Relaxed structures: BiIn2SbTe6

In BiIn2SbTe6, one Te atom in 18 (site 6 of 6) was replaced by S or Se. All runs used one cell of 30 atoms, in which the atoms and the lattice relaxed.

BiIn2SbTe6 (Cm), relaxed in rVV10:
{"group": "Cm", "cell": {"a": 7.647, "b": 4.406, "c": 20.243, "beta": 97.59}, "sites": [["Bi", "2a", 0.2012, 0, 0.5986], ["In", "2a", 0.2996, 0, 0.9013], ["In", "2a", 0.3006, 0.5, 0.3956], ["Sb", "2a", 0.1997, 0.5, 0.0989], ["Te", "2a", 0.1063, 0.5, 0.8258], ["Te", "2a", 0.1074, 0, 0.3197], ["Te", "2a", 0.3946, 0, 0.183], ["Te", "2a", 0.3977, 0.5, 0.6867], ["Te", "2a", 0.4962, 0, 0.4922], ["Te", "2a", 0.4966, 0.5, 0.9981]]}

S substituting for Te (site 6 of 6) in BiIn2SbTe6 (Cm), 1 in 18, relaxed in rVV10:
30
Lattice="6.5815 -3.7998 -0.023 6.5759 3.79 -0.0115 -2.2453 1.2964 20.0224" pbc="T T T"
Te 4.397 0.018 0.095
Te 8.81 -0.028 0.083
Te 6.563 3.769 0.095
In 10.963 1.065 2.048
In 2.357 1.36 2.071
In 6.401 1.362 2.075
S 4.38 2.529 3.323
Te 2.197 -1.267 3.503
Te 6.581 -1.272 3.492
Te 4.359 0.035 6.185
Te 8.763 -0.001 6.165
Te 6.529 3.794 6.185
Bi 4.359 -2.509 7.958
Bi 2.157 1.276 7.97
Bi 6.56 1.27 7.959
Te 2.178 -1.251 10.12
Te 6.558 -1.264 10.109
Te 4.374 2.532 10.103
In 8.735 0.014 12.031
In -0.037 0.021 12.075
In 4.349 0.018 12.064
Te 2.158 1.292 13.599
Te 6.553 1.274 13.587
Te 10.922 1.272 13.576
Te 2.144 -1.228 16.378
Te 6.521 -1.246 16.367
Te 4.342 2.551 16.374
Sb 4.336 0.028 18.031
Sb 6.524 3.818 18.031
Sb 8.724 0.021 18.146

Se substituting for Te (site 6 of 6) in BiIn2SbTe6 (Cm), 1 in 18, relaxed in rVV10:
30
Lattice="6.598 -3.8093 -0.0243 6.5905 3.7963 -0.0121 -2.2535 1.301 20.015" pbc="T T T"
Te 4.414 0.007 0.069
Te 8.829 -0.03 0.058
Te 6.59 3.775 0.069
In 10.994 1.128 2.008
In 2.31 1.326 2.033
In 6.482 1.325 2.032
Se 4.398 2.529 3.414
Te 2.209 -1.274 3.49
Te 6.604 -1.28 3.478
Te 4.364 0.029 6.201
Te 8.771 0.003 6.186
Te 6.545 3.807 6.201
Bi 4.365 -2.514 7.971
Bi 2.158 1.282 7.983
Bi 6.565 1.277 7.972
Te 2.181 -1.255 10.128
Te 6.574 -1.266 10.116
Te 4.379 2.539 10.118
In 8.745 0.019 12.042
In -0.048 0.027 12.08
In 4.348 0.024 12.068
Te 2.153 1.297 13.602
Te 6.556 1.283 13.59
Te 10.94 1.279 13.577
Te 6.541 -1.251 16.344
Te 2.152 -1.234 16.356
Te 4.352 2.555 16.353
Sb 4.349 0.024 18.017
Sb 6.542 3.823 18.017
Sb 8.746 0.018 18.092
